Magnetic moments of CsVO2 (Cmce)

The starting structure is that of CsCoO2 (Cmce), with Co replaced by V.

Method
VASP relaxed the atoms and the lattice in PBE+U, with PBE PAW potentials (O, V_pv, Cs_sv), a 520 eV cutoff, Gaussian smearing of 0.05 eV, U = 3.25 eV on V d and 4×4×3 k-points along the computed cell's own vectors. r2SCAN was run once at that geometry, with no U, from the same starting spins. The spins are collinear and spin–orbit coupling is left out, so no moment has an orbital part. An atom's moment is the part within a sphere round it, so the atoms' moments needn't add up to the cell's. In a test, such moments on V to Ni lay typically 0.2 to 0.4 μB from measured ordered moments. In a test, a search of spin orders like the one below ended with antiparallel spins for three in four known antiferromagnets, and with parallel ones for seven in eight ferromagnets.

Computing times, on virtual CPUs of a shared server
Method | k-points | Work | Runs | Total CPU time
PBE+U (VASP) | 4×4×3 | 1 cell of 16 atoms, relaxed | 5 | 64 min
r2SCAN (VASP) | 4×4×3 | 1 cell of 16 atoms, fixed geometry | 1 | 32 min
A total includes any relaxation, mostly from another method's geometry, and further runs for band edges, spin states, other properties or references, whose cells and meshes can differ.

The PBE+U formation energy is against the pure elements, each relaxed by the same method but with no U on V. It includes the fitted corrections of Wang et al. (2021) that the Materials Project uses: −0.687 eV for each O and −1.700 eV for each V. In a test on known compounds, such values lay typically 0.05 eV per atom from measured enthalpies, and over 0.18 in one case of ten. It doesn't show whether the crystal is stable against other compounds.

Structure
The crystal is orthorhombic (Cmce). Its 16-atom cell in POSCAR format:
CsVO2
1.0
3.0931 -6.5836 0
3.0931 6.5836 0
0 0 8.4728
O V Cs
8 4 4
Direct
0.9123 0.0877 0.9189
0.0877 0.9123 0.0811
0.5877 0.4123 0.4189
0.4123 0.5877 0.5811
0.3559 0.1441 0.75
0.1441 0.3559 0.25
0.6441 0.8559 0.25
0.8559 0.6441 0.75
0.5562 0.4438 0.6445
0.4438 0.5562 0.3555
0.9438 0.0562 0.1445
0.0562 0.9438 0.8555
0.8333 0.1667 0.5793
0.1667 0.8333 0.4207
0.6667 0.3333 0.0793
0.3333 0.6667 0.9207

Spin moments in μB, in the same order of atoms:
PBE+U: 0.00 0.00 0.00 0.00 −0.04 −0.04 −0.04 −0.04 1.90 1.90 1.90 1.90 0.00 0.00 0.00 0.00
r2SCAN: 0.01 0.01 0.01 0.01 −0.04 −0.04 −0.04 −0.04 1.84 1.84 1.84 1.84 0.00 0.00 0.00 0.00

Results
Property | Method and value
Net spin moment of the 16-atom cell | PBE+U gives 8.00 μB, r2SCAN gives 8.00 μB
Formation energy | PBE+U gives −2.165 eV/atom
Volume | PBE+U gives 21.57 Å³ per atom

In PBE+U the state given has parallel spins, and a gap at the computed k-points. Its spins started with sizes of 3 μB on V. The crystal was first relaxed from a start with parallel spins, and two other patterns of signs were then tried at that geometry. The first state is the one given. The nearest other had antiparallel spins that cancel, and lay 4 meV per atom of V above it. So small a difference leaves the true order open. The relaxation kept the symmetry of the atoms and their starting spins. Any distortions of under 0.02 Å were then averaged out.